Tetragonal Ce2AsCl2I from first principles

The starting structure is that of NdTeCl (P4/nmm), with Te replaced by equal parts of As and I and Nd replaced by Ce in one ordered arrangement.

Method
We optimised the atoms and lattice with plane-wave PBEsol in GPAW, keeping the symmetry. We then ran LAK (VASP) and optB86b-vdW (VASP) on the result. For comparison we relaxed it with the machine-learned potential PET-OMat-S.

Computing times, on virtual CPUs of a shared Intel Xeon server
Method | k-points | One run
PBEsol (GPAW) | 9×9×5 | 1.8 min on 8 CPUs
optB86b-vdW (VASP) | 9×9×5 | not given
LAK (VASP) | 9×9×5 | not given
HSE06 (VASP) | 5×5×3 | not given
PET-OMat-S | n/a | under 1 s on 1 CPU
One run is the wall time to compute the 6-atom cell from scratch, at fixed geometry with those k-points, plus any analysis of its bands, orbitals and charges, which differs between methods.

The formation energy's elemental references include the I2 molecule. The density of states is a broadened average over interpolated bands, and can be 20% or more from the value at the Fermi level itself. Bulk Ce2AsCl2I was computed with parallel spins. At its relaxed geometry under PBEsol, the lower of two antiparallel starts ends within 15 meV per magnetic atom, so the true order is left open.

Structure
The crystal is tetragonal (P4mm). Its primitive cell in POSCAR format:
Ce2AsCl2I
1.0
0 3.0723 -3.0723
0 3.0723 3.0723
7.892 0 0
Cl As I Ce
2 1 1 2
Direct
0 0.5 0.0042
0.5 0 0.0042
0.5 0.5 0.6335
0 0 0.3588
0 0 0.7495
0.5 0.5 0.2498

Stability
At 0 K, PET-OMat-S finds no imaginary vibration in a supercell of 24 atoms.

Properties
Property | Method and value
Formation energy (eV/atom) | PBEsol gives −1.599, PET-OMat-S gives −1.653
Spin moment per atom (μB) | PBEsol gives 0.30, LAK gives 0.33, optB86b-vdW gives 0.31
Volume per atom (Å³) | PBEsol gives 24.83, PET-OMat-S gives 26.83
Bulk modulus (GPa) | PET-OMat-S gives 46
Density of states at E_F (states/eV per atom) | LAK gives 1.68, optB86b-vdW gives 2.44

It has no band gap in PBEsol, and the states at the Fermi level are mainly Ce f. All-electron LDA in the program FLEUR disagrees on the density of states at E_F, giving 3.69 states/eV per atom.